Crystal record: ZnRh2Ni (I-4m2)

ZnRh2Ni was modelled from MgRh2Ni (I-4m2) by replacing Mg by Zn.

r2SCAN: meta-GGA DFT, gave the structure
HSE06: hybrid DFT, relaxed for itself

Computing times, on virtual CPUs of a shared AMD EPYC server
Method | k-points | One run
r2SCAN | 15×15×15 | 83 s on 1 CPU
r2SCAN+rVV10 | 15×15×15 | 52 s on 1 CPU
HSE06 | 12×12×12 | 46 s on 8 CPUs
One run is the wall time to compute the 4-atom cell from scratch, at fixed geometry with those k-points, plus any analysis of its bands, orbitals and charges, which differs between methods.

The properties listed below are for a state with no moment on Ni. The plasma energy is the unscreened one, from the bands' slopes on the Fermi surface, which was sampled on a fine grid of its own, and not on the k-mesh. It is not the plasmon's energy, which is shifted by transitions between bands. Among metals that have been measured, Drude fits to optical data mostly come within 10% of such values for simple and noble metals. They are up to about 40% lower for transition metals and their compounds, and lower still for strongly correlated ones. The mean over directions is a root mean square. The resistivity is only the part that phonons cause in a perfect, ordered crystal, by the Boltzmann equation with harmonic phonons and no thermal expansion. In tests, half of 74 compounds measured 1.1 to 2 times r2SCAN's value, or 1.2 to 2.1 times PBEsol's, in part from their defects. A quarter measured more, carbides often several times as much, and a few about a third less than was computed. The mean over directions is the inverse of the mean conductivity, and is near a polycrystal's value. HSE06 tends to make a metal's bands too wide and its moments too large, so a GGA is often nearer to measurement.

Formation energy (eV/atom): r2SCAN gives −0.151, HSE06 gives −0.171
Volume per atom (Å³): r2SCAN gives 12.79, HSE06 gives 12.78
Resistivity from phonons at 300 K (mean over directions), in μΩ cm: r2SCAN gives 25.5
Drude plasma energy (mean over directions), in eV: r2SCAN gives 3.65

It has no band gap in r2SCAN, and the states at the Fermi level are mainly Rh d and Ni d. It has none in HSE06 either. The machine-learned potential SevenNet-0 has no result, as it relaxes the parent to another structure.

At 0 K, r2SCAN finds no imaginary vibration in a supercell of 500 atoms.

The crystal is tetragonal (I-4m2). Its primitive cell in POSCAR format:
ZnRh2Ni
1.0
-1.8433 1.8433 3.7633
1.8433 -1.8433 3.7633
1.8433 1.8433 -3.7633
Zn Ni Rh
1 1 2
Direct
0 0 0
0.25 0.75 0.5
0.5 0.5 0
0.75 0.25 0.5